Relaxed structures: LaAuBi2

In LaAuBi2, one Au atom in 8 was replaced by Ni or Ag. All runs used one cell of 32 atoms, in which the atoms and the lattice relaxed.

Ni substituting for Au in LaAuBi2 (P4/nmm), 1 in 8, relaxed in r2SCAN:
{"group": "I-4m2", "cell": {"a": 9.389, "c": 20.368}, "sites": [["Au", "2b", 0, 0, 0.5], ["Au", "4f", 0, 0.5, 0.5021], ["Au", "8g", 0.2342, 0.2342, 0.5], ["Bi", "2c", 0, 0.5, 0.25], ["Bi", "2d", 0, 0.5, 0.75], ["Bi", "4e", 0, 0, 0.2476], ["Bi", "8h", 0.2493, 0.2507, 0.25], ["Bi", "8i", 0, 0.2383, 0.0753], ["Bi", "8i", 0, 0.2481, 0.5947], ["La", "8i", 0, 0.2489, 0.8831], ["La", "8i", 0, 0.256, 0.3801], ["Ni", "2a", 0, 0, 0]]}

Ni substituting for Au in LaAuBi2 (P4/nmm), 1 in 8, relaxed in PBEsol:
{"group": "I-4m2", "cell": {"a": 9.317, "c": 19.773}, "sites": [["Au", "2b", 0, 0, 0.5], ["Au", "4f", 0, 0.5, 0.5017], ["Au", "8g", 0.2407, 0.2407, 0.5], ["Bi", "2c", 0, 0.5, 0.25], ["Bi", "2d", 0, 0.5, 0.75], ["Bi", "4e", 0, 0, 0.2486], ["Bi", "8h", 0.2493, 0.2507, 0.25], ["Bi", "8i", 0, 0.2389, 0.0814], ["Bi", "8i", 0, 0.2478, 0.5958], ["La", "8i", 0, 0.2492, 0.8844], ["La", "8i", 0, 0.256, 0.382], ["Ni", "2a", 0, 0, 0]]}

Ni substituting for Au in LaAuBi2 (P4/nmm), 1 in 8, relaxed in HSE06:
{"group": "I-4m2", "cell": {"a": 9.29, "c": 20.503}, "sites": [["Au", "2b", 0, 0, 0.5], ["Au", "4f", 0, 0.5, 0.5018], ["Au", "8g", 0.2411, 0.2411, 0.5], ["Bi", "2c", 0, 0.5, 0.25], ["Bi", "2d", 0, 0.5, 0.75], ["Bi", "4e", 0, 0, 0.2486], ["Bi", "8h", 0.2495, 0.2505, 0.25], ["Bi", "8i", 0, 0.2396, 0.0789], ["Bi", "8i", 0, 0.2477, 0.5928], ["La", "8i", 0, 0.2493, 0.8814], ["La", "8i", 0, 0.2557, 0.3792], ["Ni", "2a", 0, 0, 0]]}

Ag substituting for Au in LaAuBi2 (P4/nmm), 1 in 8, relaxed in r2SCAN:
{"group": "I-4m2", "cell": {"a": 9.351, "c": 20.66}, "sites": [["Ag", "2a", 0, 0, 0], ["Au", "2b", 0, 0, 0.5], ["Au", "4f", 0, 0.5, 0.0005], ["Au", "8g", 0.2365, 0.2365, 0], ["Bi", "2c", 0, 0.5, 0.25], ["Bi", "2d", 0, 0.5, 0.75], ["Bi", "4e", 0, 0, 0.2522], ["Bi", "8h", 0.2495, 0.2505, 0.25], ["Bi", "8i", 0, 0.2494, 0.0926], ["Bi", "8i", 0, 0.2501, 0.5852], ["La", "8i", 0, 0.2498, 0.3817], ["La", "8i", 0, 0.2533, 0.8785]]}

Ag substituting for Au in LaAuBi2 (P4/nmm), 1 in 8, relaxed in PBEsol:
{"group": "I-4m2", "cell": {"a": 9.294, "c": 19.99}, "sites": [["Ag", "2a", 0, 0, 0], ["Au", "2b", 0, 0, 0.5], ["Au", "4f", 0, 0.5, 0.0004], ["Au", "8g", 0.2421, 0.2421, 0], ["Bi", "2c", 0, 0.5, 0.25], ["Bi", "2d", 0, 0.5, 0.75], ["Bi", "4e", 0, 0, 0.2514], ["Bi", "8h", 0.2495, 0.2505, 0.25], ["Bi", "8i", 0, 0.249, 0.0941], ["Bi", "8i", 0, 0.2496, 0.5897], ["La", "8i", 0, 0.2505, 0.3829], ["La", "8i", 0, 0.2527, 0.8806]]}

Ag substituting for Au in LaAuBi2 (P4/nmm), 1 in 8, relaxed in HSE06:
{"group": "I-4m2", "cell": {"a": 9.276, "c": 20.726}, "sites": [["Ag", "2a", 0, 0, 0], ["Au", "2b", 0, 0, 0.5], ["Au", "4f", 0, 0.5, 0.5001], ["Au", "8g", 0.2432, 0.2432, 0], ["Bi", "2c", 0, 0.5, 0.25], ["Bi", "2d", 0, 0.5, 0.75], ["Bi", "4e", 0, 0, 0.2511], ["Bi", "8h", 0.2496, 0.2504, 0.25], ["Bi", "8i", 0, 0.2497, 0.5877], ["Bi", "8i", 0, 0.2499, 0.0912], ["La", "8i", 0, 0.2504, 0.3796], ["La", "8i", 0, 0.2523, 0.8777]]}
